Orthorhombic Ag5Cu3 from first principles

The starting structure is a calculated one from the Open Quantum Materials Database.

VASP relaxed the cell in r2SCAN, with PBE PAW potentials (Cu, Ag), a 500 eV cutoff, Gaussian smearing of 0.1 eV. That geometry also served for the hybrid HSE06 (VASP). A copy was also relaxed with PBEsol (VASP) and the machine-learned potential MACE-MPA-0.

Computing times, on virtual CPUs of a shared Intel Xeon server
Method | k-points | One run
r2SCAN (VASP) | 12×6×5 | not given
r2SCAN (GPAW) | 12×6×5 | 3 min on 8 CPUs
PBEsol (VASP) | 12×6×5 | not given
mBEEF (VASP) | 12×6×5 | not given
HSE06 (VASP) | 10×6×4 | not given
MACE-MPA-0 | n/a | under 1 s on 1 CPU
One run is the wall time to compute the 8-atom cell from scratch, at fixed geometry with those k-points, plus any analysis of its bands, orbitals and charges, which differs between methods. HSE06 (VASP) takes its exact exchange from every second k-point along each axis.

HSE06 tends to make a metal's bands too wide and its moments too large, so a GGA is often nearer to measurement. The density of states is a broadened average over interpolated bands, and can be 20% or more from the value at the Fermi level itself.

Formation energy (eV/atom): r2SCAN gives 0.073, PBEsol gives 0.062, MACE-MPA-0 gives 0.066
Volume per atom (Å³): r2SCAN gives 15.18, PBEsol gives 14.72, MACE-MPA-0 gives 15.86
Bulk modulus (GPa): MACE-MPA-0 gives 93
Density of states within 0.4 eV of E_F (states/eV per atom): r2SCAN gives 0.27, HSE06 gives 0.22, PBEsol gives 0.27

It has no band gap in r2SCAN, and the states at the Fermi level are mainly Ag p, Cu d and Ag d. It has none in HSE06 either.

At 0 K, MACE-MPA-0 finds no imaginary vibration in a supercell of 64 atoms. In r2SCAN it is unstable against its elements.

The crystal is orthorhombic (Pmm2). Its primitive cell in POSCAR format:
Ag5Cu3
1.0
2.8669 0 0
0 5.7888 0
0 0 7.3157
Cu Ag
3 5
Direct
0 0 0.9972
0.5 0.2186 0.2202
0.5 0.7814 0.2202
0 0 0.4723
0 0.5 0.0177
0 0.5 0.449
0.5 0.2498 0.7456
0.5 0.7502 0.7456